Crystal record: MoNiAg2Al6 (Amm2)

MoNiAg2Al6 was modelled from RuNiAg2Al6 (Amm2; itself made from Ru2Al3 by substitution) by replacing Ru by Mo.

Structure relaxed by r2SCAN in our DFT code. Also run on that structure: the hybrid HSE06 (our DFT code) and the hybrid HISS (our DFT code). Relaxed separately: the machine-learned potential PET-OMat-S.

Computing times, on virtual CPUs of a shared AMD EPYC server
Method | k-points | One run
r2SCAN (our DFT code) | 7×7×7 | 75 s on 1 CPU
r2SCAN (VASP) | 7×7×7 | not given
r2SCAN (our DFT code, second run) | 7×7×7 | 55 s on 1 CPU
HSE06 (our DFT code) | 7×7×7 | 56 s on 8 CPUs
HISS (our DFT code) | 7×7×7 | 72 s on 8 CPUs
PET-OMat-S | n/a | under 1 s on 1 CPU
One run is the wall time to compute the 10-atom cell from scratch, at fixed geometry with those k-points, plus any analysis of its bands, orbitals and charges, which differs between methods.

A machine-learned potential finds that this structure, once disturbed, distorts and gains at least 15 meV per atom. The properties listed below are for a state with no moment on Ni. HSE06 tends to make a metal's bands too wide and its moments too large, so a GGA is often nearer to measurement. HISS tends to make a metal's bands too wide and its moments too large, so a GGA is often nearer to measurement. HISS is a doubly range-separated hybrid on PBE, with exact exchange only at middle range. The density of states is a broadened average over interpolated bands, and can be 20% or more from the value at the Fermi level itself.

{"space_group": "Amm2 (No. 38)", "abc_angstrom": [4.481, 4.45, 14.948], "angles": [90, 90, 90], "sites": [["Al", "2a", 0, 0, 0.9984], ["Al", "2a", 0, 0, 0.8015], ["Al", "2a", 0, 0, 0.1961], ["Al", "2b", 0.5, 0, 0.5002], ["Al", "2b", 0.5, 0, 0.3124], ["Al", "2b", 0.5, 0, 0.703], ["Ni", "2b", 0.5, 0, 0.8806], ["Mo", "2a", 0, 0, 0.6053], ["Ag", "2a", 0, 0, 0.4018], ["Ag", "2b", 0.5, 0, 0.1006]]}

Formation energy (eV/atom): r2SCAN gives −0.111, PET-OMat-S gives −0.111
Volume per atom (Å³): r2SCAN gives 14.90, PET-OMat-S gives 15.31
Density of states at E_F (states/eV per atom): r2SCAN gives 0.29, HSE06 gives 0.20, HISS gives 0.17

It has no band gap in r2SCAN. It has none in HSE06 or HISS either.

At 0 K, PET-OMat-S finds it unstable, with imaginary vibration at the zone centre (down to 43i cm⁻¹).